Relaxed structures: Co4Ni3

Films of Co4Ni3 with (0001) faces were cut to different thicknesses. Each has the bulk's composition, and bare surfaces. The in-plane lattice was held at the bulk's, and all atoms relaxed.

Co4Ni3 (P63/m), spin-polarized, relaxed in PBEsol:
{"group": "P6_3/m", "cell": {"a": 6.506, "c": 3.966}, "sites": [["Co", "2c", "1/3", "2/3", 0.25], ["Co", "6h", 0.0946, 0.6172, 0.75], ["Ni", "6h", 0.0469, 0.8089, 0.25]]}

The (0001) surface of Co4Ni3 (P63/m), 4.0 Å film, spin-polarized, relaxed in r2SCAN:
14
Lattice="6.5514 0 0 -3.2757 5.6737 0 0 0 14.9831" pbc="T T F"
Ni 1.403 0.277 6.522
Ni 5.61 1.077 6.522
Co 3.276 1.891 6.547
Co 0.924 2.692 6.545
Co -1.407 3.527 6.545
Ni 2.814 4.321 6.522
Co 0.482 5.128 6.545
Co 2.794 0.545 8.438
Co 4.682 2.147 8.438
Co 2.351 2.982 8.438
Co 0 3.782 8.436
Ni 0.462 1.353 8.461
Ni -2.335 4.597 8.461
Ni 1.873 5.397 8.461

The (0001) surface of Co4Ni3 (P63/m), 4.0 Å film, spin-polarized, relaxed in PBEsol:
14
Lattice="6.5059 0 0 -3.2529 5.6343 0 0 0 14.9831" pbc="T T F"
Ni 1.405 0.266 6.519
Ni 5.574 1.084 6.519
Co 3.253 1.878 6.545
Co 0.926 2.675 6.55
Co -1.399 3.494 6.55
Ni 2.781 4.285 6.519
Co 0.473 5.099 6.55
Co 2.78 0.536 8.433
Co 4.652 2.14 8.433
Co 2.327 2.959 8.433
Co 0 3.756 8.438
Ni 0.472 1.349 8.464
Ni -2.321 4.551 8.464
Ni 1.848 5.369 8.464

The (0001) surface of Co4Ni3 (P63/m), 5.9 Å film, spin-polarized, relaxed in r2SCAN:
21
Lattice="6.5514 0 0 -3.2757 5.6737 0 0 0 16.9662" pbc="T T F"
Ni 1.395 0.281 6.512
Ni 5.61 1.067 6.512
Co 0.925 2.689 6.54
Co -1.41 3.528 6.54
Ni 2.822 4.325 6.512
Co 0.484 5.131 6.54
Co 3.276 1.891 6.559
Co 2.816 0.537 8.483
Ni 0.463 1.334 8.483
Co 4.679 2.17 8.483
Co 2.333 2.967 8.483
Co 0 3.782 8.483
Ni -2.351 4.606 8.483
Ni 1.889 5.407 8.483
Co 3.276 1.891 10.407
Co 0.925 2.689 10.426
Co -1.41 3.528 10.426
Co 0.484 5.131 10.426
Ni 1.395 0.281 10.454
Ni 5.61 1.067 10.454
Ni 2.822 4.325 10.454

The (0001) surface of Co4Ni3 (P63/m), 5.9 Å film, spin-polarized, relaxed in PBEsol:
21
Lattice="6.5059 0 0 -3.2529 5.6343 0 0 0 16.9662" pbc="T T F"
Ni 1.402 0.267 6.511
Ni 5.573 1.08 6.511
Co 0.924 2.677 6.549
Co -1.397 3.496 6.549
Ni 2.784 4.286 6.511
Co 0.473 5.096 6.549
Co 3.253 1.878 6.561
Co 2.792 0.532 8.483
Ni 0.471 1.34 8.483
Co 4.649 2.152 8.483
Co 2.318 2.95 8.483
Co 0 3.756 8.483
Ni -2.328 4.557 8.483
Ni 1.857 5.372 8.483
Co 3.253 1.878 10.406
Co 0.924 2.677 10.417
Co -1.397 3.496 10.417
Co 0.473 5.096 10.417
Ni 1.402 0.267 10.455
Ni 5.573 1.08 10.455
Ni 2.784 4.286 10.455

The (0001) surface of Co4Ni3 (P63/m), 7.9 Å film, spin-polarized, relaxed in r2SCAN:
28
Lattice="6.5514 0 0 -3.2757 5.6737 0 0 0 18.9494" pbc="T T F"
Ni 1.392 0.276 6.506
Ni 5.617 1.068 6.506
Co 3.276 1.891 6.543
Co 0.931 2.686 6.529
Co -1.415 3.524 6.529
Ni 2.818 4.33 6.506
Co 0.484 5.137 6.529
Co 2.818 0.541 8.464
Ni 0.459 1.339 8.473
Co 4.674 2.17 8.464
Co 2.335 2.962 8.464
Co 0 3.782 8.468
Ni -2.346 4.607 8.473
Ni 1.887 5.402 8.473
Ni 1.389 0.272 10.476
Ni 5.621 1.067 10.476
Co 3.276 1.891 10.481
Co 0.941 2.711 10.486
Co -1.398 3.503 10.486
Ni 2.817 4.335 10.476
Co 0.457 5.133 10.486
Co 2.792 0.537 12.42
Ni 0.457 1.343 12.444
Co 4.691 2.149 12.42
Co 2.345 2.988 12.42
Co 0 3.782 12.406
Ni -2.341 4.606 12.444
Ni 1.884 5.398 12.444

The (0001) surface of Co4Ni3 (P63/m), 7.9 Å film, spin-polarized, relaxed in PBEsol:
28
Lattice="6.5059 0 0 -3.2529 5.6343 0 0 0 18.9494" pbc="T T F"
Ni 1.404 0.267 6.509
Ni 5.573 1.082 6.509
Co 0.927 2.682 6.54
Co -1.394 3.49 6.54
Ni 2.783 4.285 6.509
Co 0.467 5.096 6.54
Co 3.253 1.878 6.558
Co 2.795 0.532 8.473
Ni 0.47 1.339 8.478
Co 4.647 2.155 8.473
Co 2.316 2.948 8.473
Co 0 3.756 8.483
Ni -2.328 4.557 8.478
Ni 1.858 5.372 8.478
Ni 1.395 0.262 10.471
Ni 5.581 1.077 10.471
Co 3.253 1.878 10.466
Co 0.937 2.687 10.477
Co -1.395 3.48 10.477
Ni 2.783 4.295 10.471
Co 0.458 5.102 10.477
Co 2.786 0.538 12.41
Ni 0.47 1.349 12.441
Co 4.647 2.144 12.41
Co 2.326 2.952 12.41
Co 0 3.756 12.391
Ni -2.32 4.552 12.441
Ni 1.849 5.367 12.441

The (0001) surface of Co4Ni3 (P63/m), 9.9 Å film, spin-polarized, relaxed in r2SCAN:
35
Lattice="6.5514 0 0 -3.2757 5.6737 0 0 0 20.9325" pbc="T T F"
Ni 1.394 0.277 6.503
Ni 5.615 1.068 6.503
Co 3.276 1.891 6.539
Co 0.929 2.69 6.522
Co -1.411 3.524 6.522
Ni 2.819 4.328 6.503
Co 0.482 5.134 6.522
Co 2.817 0.538 8.458
Ni 0.461 1.341 8.468
Co 4.677 2.17 8.458
Co 2.334 2.965 8.458
Co 0 3.782 8.461
Ni -2.345 4.604 8.468
Ni 1.884 5.402 8.468
Ni 1.391 0.274 10.466
Ni 5.619 1.067 10.466
Co 3.276 1.891 10.466
Co 0.934 2.705 10.466
Co -1.4 3.513 10.466
Ni 2.818 4.332 10.466
Co 0.466 5.13 10.466
Co 2.817 0.538 12.475
Ni 0.461 1.341 12.465
Co 4.677 2.17 12.475
Co 2.334 2.965 12.475
Co 0 3.782 12.472
Ni -2.345 4.604 12.465
Ni 1.884 5.402 12.465
Ni 1.394 0.277 14.43
Ni 5.615 1.068 14.43
Co 3.276 1.891 14.394
Co 0.929 2.69 14.411
Co -1.411 3.524 14.411
Ni 2.819 4.328 14.43
Co 0.482 5.134 14.411

The (0001) surface of Co4Ni3 (P63/m), 9.9 Å film, spin-polarized, relaxed in PBEsol:
35
Lattice="6.5059 0 0 -3.2529 5.6343 0 0 0 20.9325" pbc="T T F"
Ni 1.405 0.268 6.512
Ni 5.571 1.083 6.512
Co 0.925 2.682 6.542
Co -1.393 3.492 6.542
Ni 2.782 4.284 6.512
Co 0.468 5.094 6.542
Co 3.253 1.878 6.557
Co 2.794 0.533 8.472
Ni 0.47 1.341 8.475
Co 4.647 2.153 8.472
Co 2.318 2.948 8.472
Co 0 3.756 8.485
Ni -2.327 4.556 8.475
Ni 1.856 5.371 8.475
Ni 1.395 0.262 10.466
Ni 5.582 1.077 10.466
Co 3.253 1.878 10.466
Co 0.936 2.684 10.466
Co -1.397 3.481 10.466
Ni 2.782 4.296 10.466
Co 0.46 5.103 10.466
Co 0 3.756 12.448
Co 2.794 0.533 12.461
Ni 0.47 1.341 12.457
Co 4.647 2.153 12.461
Co 2.318 2.948 12.461
Ni -2.327 4.556 12.457
Ni 1.856 5.371 12.457
Ni 1.405 0.268 14.42
Ni 5.571 1.083 14.42
Co 3.253 1.878 14.375
Co 0.925 2.682 14.39
Co -1.393 3.492 14.39
Ni 2.782 4.284 14.42
Co 0.468 5.094 14.39
